Computed properties of Zr4S5O3 (Pm)

This crystal was derived from ThO2 (Pnma) by replacing Th by Zr, then replacing 62.5% of the O by S in an ordered pattern.

Method
The geometry is from r2SCAN (our DFT code, 500 eV cutoff) under symmetry constraints. Single-point runs followed with the hybrid HSE06@PBE (GPAW). Values from PBEsol (our DFT code) follow a separate relaxation.

Computing times, on virtual CPUs of a shared Intel Xeon (Granite Rapids) server
Method | k-points | One run
r2SCAN (our DFT code) | 5×8×4 | 3 min on 2 CPUs
r2SCAN (VASP) | 5×8×4 | not given
PBEsol (our DFT code) | 5×8×4 | 2.7 min on 1 CPU
r2SCAN+D3(BJ)-ATM (our DFT code) | 5×8×4 | 2.3 min on 1 CPU
HSE06@PBE (GPAW) | 3×5×2 | not given
One run is the wall time to compute the 12-atom cell from scratch, at fixed geometry with those k-points, plus any analysis of its bands, orbitals and charges, which differs between methods.

An atom moved by 2.0 Å as the cell relaxed, so its bonds may not be those that it was built with. The cell's proportions changed by 90% as it relaxed. A machine-learned potential finds that this structure, once disturbed, distorts and gains at least 43 meV per atom. The formation energy's elemental references include the S8 molecule.

Properties
Property | r2SCAN | HSE06@PBE | PBEsol
Band gap (eV) | 1.07 | 1.76 | 0.71
Formation energy (eV/atom) | −2.344 | n/a | −2.158
Volume per atom (Å³) | 18.79 | n/a | 18.25
Harmonic-mean hole mass (m_e) | 0.69 | n/a | 0.57

In r2SCAN the gap is indirect; the valence edge is mainly S p; the conduction edge is mainly Zr d.

Stability
At 0 K, the machine-learned potential SevenNet-l3i5 finds it unstable against strain.

Structure
The crystal is monoclinic (Pm). Its primitive cell in fractional coordinates:
a, b, c = 6.799, 3.462, 10.978 Å; α, β, γ = 90°, 119.23°, 90°
S 0.2694 0.25 0.6658
S 0.67 0.25 0.0029
S 0.9166 0.75 0.7429
S 0.0448 0.25 0.2914
S 0.4804 0.25 0.2541
O 0.8635 0.75 0.4423
O 0.3214 0.75 0.0093
O 0.5164 0.75 0.4947
Zr 0.2518 0.25 0.9011
Zr 0.7607 0.25 0.5192
Zr 0.6846 0.75 0.1914
Zr 0.2204 0.75 0.4851